Relaxed structures: TaCo2Al

In TaCo2Al, one Al atom in 8 was replaced by Nb or W. All runs used one cell of 32 atoms, in which the atoms and the lattice relaxed.

Nb substituting for Al in TaCo2Al (Fm-3m), 1 in 8, spin-polarized, relaxed in r2SCAN:
{"group": "Fm-3m", "cell": {"a": 11.912}, "sites": [["Al", "4a", 0, 0, 0], ["Al", "24d", 0, 0.25, 0.25], ["Co", "32f", 0.1258, 0.1258, 0.1258], ["Co", "32f", 0.1259, 0.1259, 0.3741], ["Nb", "4b", 0, 0, 0.5], ["Ta", "8c", 0.25, 0.25, 0.25], ["Ta", "24e", 0, 0, 0.2468]]}

Nb substituting for Al in TaCo2Al (Fm-3m), 1 in 8, spin-polarized, relaxed in PBEsol:
{"group": "Fm-3m", "cell": {"a": 11.836}, "sites": [["Al", "4a", 0, 0, 0], ["Al", "24d", 0, 0.25, 0.25], ["Co", "32f", 0.1258, 0.1258, 0.1258], ["Co", "32f", 0.1263, 0.1263, 0.3736], ["Nb", "4b", 0, 0, 0.5], ["Ta", "8c", 0.25, 0.25, 0.25], ["Ta", "24e", 0, 0, 0.2475]]}

W substituting for Al in TaCo2Al (Fm-3m), 1 in 8, spin-polarized, relaxed in r2SCAN:
{"group": "Fm-3m", "cell": {"a": 11.893}, "sites": [["Al", "4a", 0, 0, 0], ["Al", "24d", 0, 0.25, 0.25], ["Co", "32f", 0.1253, 0.1253, 0.3747], ["Co", "32f", 0.1259, 0.1259, 0.1259], ["Ta", "8c", 0.25, 0.25, 0.25], ["Ta", "24e", 0, 0, 0.2484], ["W", "4b", 0, 0, 0.5]]}

W substituting for Al in TaCo2Al (Fm-3m), 1 in 8, spin-polarized, relaxed in PBEsol:
{"group": "Fm-3m", "cell": {"a": 11.816}, "sites": [["Al", "4a", 0, 0, 0], ["Al", "24d", 0, 0.25, 0.25], ["Co", "32f", 0.1258, 0.1258, 0.1258], ["Co", "32f", 0.126, 0.126, 0.374], ["Ta", "8c", 0.25, 0.25, 0.25], ["Ta", "24e", 0, 0, 0.2494], ["W", "4b", 0, 0, 0.5]]}
